Relaxed structures: In2Ga4AlP7

Hydrostatic pressure was applied to In2Ga4AlP7. The atoms and the lattice relaxed at each pressure.

In2Ga4AlP7 (R3m), relaxed in HSE06 (VASP):
{"group": "R3m", "cell": {"a": 3.949, "c": 67.943}, "sites": [["Al", "3a", 0, 0, 0.2873], ["Ga", "3a", 0, 0, 0], ["Ga", "3a", 0, 0, 0.1437], ["Ga", "3a", 0, 0, 0.7126], ["Ga", "3a", 0, 0, 0.8563], ["In", "3a", 0, 0, 0.4284], ["In", "3a", 0, 0, 0.5721], ["P", "3a", 0, 0, 0.0349], ["P", "3a", 0, 0, 0.1786], ["P", "3a", 0, 0, 0.3222], ["P", "3a", 0, 0, 0.4659], ["P", "3a", 0, 0, 0.6097], ["P", "3a", 0, 0, 0.7473], ["P", "3a", 0, 0, 0.891]]}

In2Ga4AlP7 (R3m), at 1.5 GPa, relaxed in HSE06 (VASP):
{"group": "R3m", "cell": {"a": 3.925, "c": 67.553}, "sites": [["Al", "3a", 0, 0, 0.7127], ["Ga", "3a", 0, 0, 0.1437], ["Ga", "3a", 0, 0, 0.2874], ["Ga", "3a", 0, 0, 0.8563], ["Ga", "3a", 0, 0, 0], ["In", "3a", 0, 0, 0.4278], ["In", "3a", 0, 0, 0.5716], ["P", "3a", 0, 0, 0.109], ["P", "3a", 0, 0, 0.2527], ["P", "3a", 0, 0, 0.3903], ["P", "3a", 0, 0, 0.5341], ["P", "3a", 0, 0, 0.6778], ["P", "3a", 0, 0, 0.8214], ["P", "3a", 0, 0, 0.9651]]}

In2Ga4AlP7 (R3m), at 1.5 GPa, relaxed in PBEsol (VASP):
{"group": "R3m", "cell": {"a": 3.91, "c": 67.277}, "sites": [["Al", "3a", 0, 0, 0.2873], ["Ga", "3a", 0, 0, 0.0001], ["Ga", "3a", 0, 0, 0.1437], ["Ga", "3a", 0, 0, 0.7126], ["Ga", "3a", 0, 0, 0.8562], ["In", "3a", 0, 0, 0.4285], ["In", "3a", 0, 0, 0.5722], ["P", "3a", 0, 0, 0.0349], ["P", "3a", 0, 0, 0.1786], ["P", "3a", 0, 0, 0.3223], ["P", "3a", 0, 0, 0.466], ["P", "3a", 0, 0, 0.6097], ["P", "3a", 0, 0, 0.7472], ["P", "3a", 0, 0, 0.8908]]}

In2Ga4AlP7 (R3m), at 3 GPa, relaxed in HSE06 (VASP):
{"group": "R3m", "cell": {"a": 3.903, "c": 67.194}, "sites": [["Al", "3a", 0, 0, 0.2873], ["Ga", "3a", 0, 0, 0], ["Ga", "3a", 0, 0, 0.1437], ["Ga", "3a", 0, 0, 0.7125], ["Ga", "3a", 0, 0, 0.8563], ["In", "3a", 0, 0, 0.4285], ["In", "3a", 0, 0, 0.5722], ["P", "3a", 0, 0, 0.0349], ["P", "3a", 0, 0, 0.1786], ["P", "3a", 0, 0, 0.3222], ["P", "3a", 0, 0, 0.4659], ["P", "3a", 0, 0, 0.6097], ["P", "3a", 0, 0, 0.7472], ["P", "3a", 0, 0, 0.891]]}

In2Ga4AlP7 (R3m), at 3 GPa, relaxed in PBEsol (VASP):
{"group": "R3m", "cell": {"a": 3.887, "c": 66.916}, "sites": [["Al", "3a", 0, 0, 0.2873], ["Ga", "3a", 0, 0, 0.0001], ["Ga", "3a", 0, 0, 0.1437], ["Ga", "3a", 0, 0, 0.7125], ["Ga", "3a", 0, 0, 0.8562], ["In", "3a", 0, 0, 0.4285], ["In", "3a", 0, 0, 0.5722], ["P", "3a", 0, 0, 0.0349], ["P", "3a", 0, 0, 0.1786], ["P", "3a", 0, 0, 0.3223], ["P", "3a", 0, 0, 0.466], ["P", "3a", 0, 0, 0.6097], ["P", "3a", 0, 0, 0.7472], ["P", "3a", 0, 0, 0.8908]]}

In2Ga4AlP7 (R3m), at 4.5 GPa, relaxed in HSE06 (VASP):
{"group": "R3m", "cell": {"a": 3.881, "c": 66.848}, "sites": [["Al", "3a", 0, 0, 0.2873], ["Ga", "3a", 0, 0, 0.1437], ["Ga", "3a", 0, 0, 0.7125], ["Ga", "3a", 0, 0, 0.8563], ["Ga", "3a", 0, 0, 0], ["In", "3a", 0, 0, 0.4285], ["In", "3a", 0, 0, 0.5723], ["P", "3a", 0, 0, 0.0348], ["P", "3a", 0, 0, 0.1786], ["P", "3a", 0, 0, 0.3222], ["P", "3a", 0, 0, 0.466], ["P", "3a", 0, 0, 0.6097], ["P", "3a", 0, 0, 0.7472], ["P", "3a", 0, 0, 0.8909]]}

In2Ga4AlP7 (R3m), at 4.5 GPa, relaxed in PBEsol (VASP):
{"group": "R3m", "cell": {"a": 3.866, "c": 66.579}, "sites": [["Al", "3a", 0, 0, 0.7126], ["Ga", "3a", 0, 0, 0.1438], ["Ga", "3a", 0, 0, 0.2875], ["Ga", "3a", 0, 0, 0.8563], ["Ga", "3a", 0, 0, 0.9999], ["In", "3a", 0, 0, 0.4277], ["In", "3a", 0, 0, 0.5714], ["P", "3a", 0, 0, 0.1092], ["P", "3a", 0, 0, 0.2529], ["P", "3a", 0, 0, 0.3903], ["P", "3a", 0, 0, 0.534], ["P", "3a", 0, 0, 0.6777], ["P", "3a", 0, 0, 0.8215], ["P", "3a", 0, 0, 0.9651]]}
